Relaxed structures: SnSi6C2Ge5

In SnSi6C2Ge5, every Sn atom was replaced by Hf or Pb. Each began in the structure of SnSi6C2Ge5, and the atoms and the lattice relaxed within its symmetry.

SnSi6C2Ge5 (R3m), relaxed in N12 (VASP):
{"group": "R3m", "cell": {"a": 3.728, "c": 64.297}, "sites": [["C", "3a", 0, 0, 0.3946], ["C", "3a", 0, 0, 0.8227], ["Ge", "3a", 0, 0, 0.1042], ["Ge", "3a", 0, 0, 0.2492], ["Ge", "3a", 0, 0, 0.5323], ["Ge", "3a", 0, 0, 0.6829], ["Ge", "3a", 0, 0, 0.966], ["Si", "3a", 0, 0, 0.0029], ["Si", "3a", 0, 0, 0.286], ["Si", "3a", 0, 0, 0.4238], ["Si", "3a", 0, 0, 0.569], ["Si", "3a", 0, 0, 0.7197], ["Si", "3a", 0, 0, 0.8517], ["Sn", "3a", 0, 0, 0.145]]}

SnSi6C2Ge5 (R3m), relaxed in r2SCAN+rVV10 (our DFT code):
{"group": "R3m", "cell": {"a": 3.753, "c": 64.632}, "sites": [["C", "3a", 0, 0, 0.1774], ["C", "3a", 0, 0, 0.6053], ["Ge", "3a", 0, 0, 0.034], ["Ge", "3a", 0, 0, 0.3172], ["Ge", "3a", 0, 0, 0.4677], ["Ge", "3a", 0, 0, 0.7509], ["Ge", "3a", 0, 0, 0.8956], ["Si", "3a", 0, 0, 0.1482], ["Si", "3a", 0, 0, 0.2804], ["Si", "3a", 0, 0, 0.431], ["Si", "3a", 0, 0, 0.5758], ["Si", "3a", 0, 0, 0.7141], ["Si", "3a", 0, 0, 0.9971], ["Sn", "3a", 0, 0, 0.8551]]}

SnSi6C2Ge5 (R3m), relaxed in LDA (CP2K):
{"group": "R3m", "cell": {"a": 3.71, "c": 64.042}, "sites": [["C", "3a", 0, 0, 0.3948], ["C", "3a", 0, 0, 0.8224], ["Ge", "3a", 0, 0, 0.1045], ["Ge", "3a", 0, 0, 0.2491], ["Ge", "3a", 0, 0, 0.5321], ["Ge", "3a", 0, 0, 0.683], ["Ge", "3a", 0, 0, 0.966], ["Si", "3a", 0, 0, 0.0029], ["Si", "3a", 0, 0, 0.2859], ["Si", "3a", 0, 0, 0.4243], ["Si", "3a", 0, 0, 0.5689], ["Si", "3a", 0, 0, 0.7198], ["Si", "3a", 0, 0, 0.8516], ["Sn", "3a", 0, 0, 0.1448]]}

HfSi6C2Ge5 (R3m), relaxed in PBEsol (our DFT code) (doubtful: two programs disagree under PBEsol):
{"group": "R3m", "cell": {"a": 3.731, "c": 64.877}, "sites": [["C", "3a", 0, 0, 0.3947], ["C", "3a", 0, 0, 0.8212], ["Ge", "3a", 0, 0, 0.1058], ["Ge", "3a", 0, 0, 0.249], ["Ge", "3a", 0, 0, 0.5318], ["Ge", "3a", 0, 0, 0.6831], ["Ge", "3a", 0, 0, 0.966], ["Hf", "3a", 0, 0, 0.1474], ["Si", "3a", 0, 0, 0.0028], ["Si", "3a", 0, 0, 0.2857], ["Si", "3a", 0, 0, 0.424], ["Si", "3a", 0, 0, 0.5685], ["Si", "3a", 0, 0, 0.7198], ["Si", "3a", 0, 0, 0.8501]]}

HfSi6C2Ge5 (R3m), relaxed in N12 (VASP):
{"group": "R3m", "cell": {"a": 3.711, "c": 64.099}, "sites": [["C", "3a", 0, 0, 0.3949], ["C", "3a", 0, 0, 0.8207], ["Ge", "3a", 0, 0, 0.1061], ["Ge", "3a", 0, 0, 0.2488], ["Ge", "3a", 0, 0, 0.5314], ["Ge", "3a", 0, 0, 0.6832], ["Ge", "3a", 0, 0, 0.966], ["Hf", "3a", 0, 0, 0.1481], ["Si", "3a", 0, 0, 0.0029], ["Si", "3a", 0, 0, 0.2857], ["Si", "3a", 0, 0, 0.4243], ["Si", "3a", 0, 0, 0.5684], ["Si", "3a", 0, 0, 0.7201], ["Si", "3a", 0, 0, 0.8496]]}

HfSi6C2Ge5 (R3m), relaxed in r2SCAN+rVV10 (our DFT code):
{"group": "R3m", "cell": {"a": 3.745, "c": 64.55}, "sites": [["C", "3a", 0, 0, 0.3948], ["C", "3a", 0, 0, 0.8213], ["Ge", "3a", 0, 0, 0.1056], ["Ge", "3a", 0, 0, 0.2488], ["Ge", "3a", 0, 0, 0.5318], ["Ge", "3a", 0, 0, 0.6829], ["Ge", "3a", 0, 0, 0.9659], ["Hf", "3a", 0, 0, 0.1472], ["Si", "3a", 0, 0, 0.0028], ["Si", "3a", 0, 0, 0.2857], ["Si", "3a", 0, 0, 0.4243], ["Si", "3a", 0, 0, 0.5687], ["Si", "3a", 0, 0, 0.7197], ["Si", "3a", 0, 0, 0.8504]]}

HfSi6C2Ge5 (R3m), relaxed in HSE06 (our DFT code):
{"group": "R3m", "cell": {"a": 3.758, "c": 64.667}, "sites": [["C", "3a", 0, 0, 0.3949], ["C", "3a", 0, 0, 0.8212], ["Ge", "3a", 0, 0, 0.1053], ["Ge", "3a", 0, 0, 0.2488], ["Ge", "3a", 0, 0, 0.5318], ["Ge", "3a", 0, 0, 0.6829], ["Ge", "3a", 0, 0, 0.9659], ["Hf", "3a", 0, 0, 0.1472], ["Si", "3a", 0, 0, 0.0029], ["Si", "3a", 0, 0, 0.2858], ["Si", "3a", 0, 0, 0.4243], ["Si", "3a", 0, 0, 0.5687], ["Si", "3a", 0, 0, 0.7199], ["Si", "3a", 0, 0, 0.8504]]}

PbSi6C2Ge5 (R3m), relaxed in PBEsol (our DFT code):
{"group": "R3m", "cell": {"a": 3.782, "c": 65.064}, "sites": [["C", "3a", 0, 0, 0.3939], ["C", "3a", 0, 0, 0.8237], ["Ge", "3a", 0, 0, 0.103], ["Ge", "3a", 0, 0, 0.2496], ["Ge", "3a", 0, 0, 0.533], ["Ge", "3a", 0, 0, 0.6827], ["Ge", "3a", 0, 0, 0.9662], ["Pb", "3a", 0, 0, 0.1445], ["Si", "3a", 0, 0, 0.0029], ["Si", "3a", 0, 0, 0.2863], ["Si", "3a", 0, 0, 0.423], ["Si", "3a", 0, 0, 0.5695], ["Si", "3a", 0, 0, 0.7194], ["Si", "3a", 0, 0, 0.8523]]}

PbSi6C2Ge5 (R3m), relaxed in N12 (VASP):
{"group": "R3m", "cell": {"a": 3.76, "c": 64.662}, "sites": [["C", "3a", 0, 0, 0.3938], ["C", "3a", 0, 0, 0.8241], ["Ge", "3a", 0, 0, 0.1027], ["Ge", "3a", 0, 0, 0.2496], ["Ge", "3a", 0, 0, 0.5331], ["Ge", "3a", 0, 0, 0.6825], ["Ge", "3a", 0, 0, 0.9661], ["Pb", "3a", 0, 0, 0.1447], ["Si", "3a", 0, 0, 0.0028], ["Si", "3a", 0, 0, 0.2863], ["Si", "3a", 0, 0, 0.4228], ["Si", "3a", 0, 0, 0.5697], ["Si", "3a", 0, 0, 0.7192], ["Si", "3a", 0, 0, 0.8526]]}

PbSi6C2Ge5 (R3m), relaxed in r2SCAN+rVV10 (our DFT code):
{"group": "R3m", "cell": {"a": 3.782, "c": 64.948}, "sites": [["C", "3a", 0, 0, 0.394], ["C", "3a", 0, 0, 0.8239], ["Ge", "3a", 0, 0, 0.1031], ["Ge", "3a", 0, 0, 0.2495], ["Ge", "3a", 0, 0, 0.533], ["Ge", "3a", 0, 0, 0.6824], ["Ge", "3a", 0, 0, 0.966], ["Pb", "3a", 0, 0, 0.1447], ["Si", "3a", 0, 0, 0.0027], ["Si", "3a", 0, 0, 0.2862], ["Si", "3a", 0, 0, 0.4233], ["Si", "3a", 0, 0, 0.5696], ["Si", "3a", 0, 0, 0.719], ["Si", "3a", 0, 0, 0.8526]]}

PbSi6C2Ge5 (R3m), relaxed in HSE06 (our DFT code):
{"group": "R3m", "cell": {"a": 3.787, "c": 65.068}, "sites": [["C", "3a", 0, 0, 0.3942], ["C", "3a", 0, 0, 0.8237], ["Ge", "3a", 0, 0, 0.1033], ["Ge", "3a", 0, 0, 0.2493], ["Ge", "3a", 0, 0, 0.5328], ["Ge", "3a", 0, 0, 0.6825], ["Ge", "3a", 0, 0, 0.9659], ["Pb", "3a", 0, 0, 0.1449], ["Si", "3a", 0, 0, 0.0027], ["Si", "3a", 0, 0, 0.2861], ["Si", "3a", 0, 0, 0.4234], ["Si", "3a", 0, 0, 0.5694], ["Si", "3a", 0, 0, 0.7191], ["Si", "3a", 0, 0, 0.8525]]}

PbSi6C2Ge5 (R3m), relaxed in LDA (CP2K):
{"group": "R3m", "cell": {"a": 3.733, "c": 64.233}, "sites": [["C", "3a", 0, 0, 0.3943], ["C", "3a", 0, 0, 0.8234], ["Ge", "3a", 0, 0, 0.1036], ["Ge", "3a", 0, 0, 0.2493], ["Ge", "3a", 0, 0, 0.5326], ["Ge", "3a", 0, 0, 0.6826], ["Ge", "3a", 0, 0, 0.966], ["Pb", "3a", 0, 0, 0.1446], ["Si", "3a", 0, 0, 0.0028], ["Si", "3a", 0, 0, 0.2861], ["Si", "3a", 0, 0, 0.4236], ["Si", "3a", 0, 0, 0.5693], ["Si", "3a", 0, 0, 0.7193], ["Si", "3a", 0, 0, 0.8523]]}
